Relaxed structures: W2S3Se

Superlattices of W2S3Se and Mo2S3Se were built with (0001) interfaces. Each has n planes of W and then n of Mo, and n was varied. Each stands free: its atoms and lattice relaxed, so the two kinds of layer share one in-plane lattice. The two pure crystals are given unstrained, in the same structure.

MoWS3Se (P3m1), 1 + 1 superlattice, relaxed in PBE+D3(BJ) (VASP):
{"group": "P3m1", "cell": {"a": 3.182, "c": 12.251}, "sites": [["Mo", "1b", "1/3", "2/3", 0.2523], ["S", "1b", "1/3", "2/3", 0.6159], ["S", "1c", "2/3", "1/3", 0.1256], ["S", "1c", "2/3", "1/3", 0.3792], ["Se", "1b", "1/3", "2/3", 0.8843], ["W", "1c", "2/3", "1/3", 0.7427]]}

MoWS3Se (P3m1), 2 + 2 superlattice, relaxed in PBE+D3(BJ) (VASP):
{"group": "P3m1", "cell": {"a": 3.182, "c": 24.522}, "sites": [["Mo", "1b", "1/3", "2/3", 0.1264], ["Mo", "1c", "2/3", "1/3", 0.3708], ["S", "1b", "1/3", "2/3", 0.308], ["S", "1b", "1/3", "2/3", 0.8084], ["S", "1c", "2/3", "1/3", 0.0631], ["S", "1c", "2/3", "1/3", 0.1898], ["S", "1c", "2/3", "1/3", 0.5622], ["S", "1c", "2/3", "1/3", 0.6899], ["Se", "1b", "1/3", "2/3", 0.441], ["Se", "1b", "1/3", "2/3", 0.9425], ["W", "1b", "1/3", "2/3", 0.626], ["W", "1c", "2/3", "1/3", 0.8718]]}
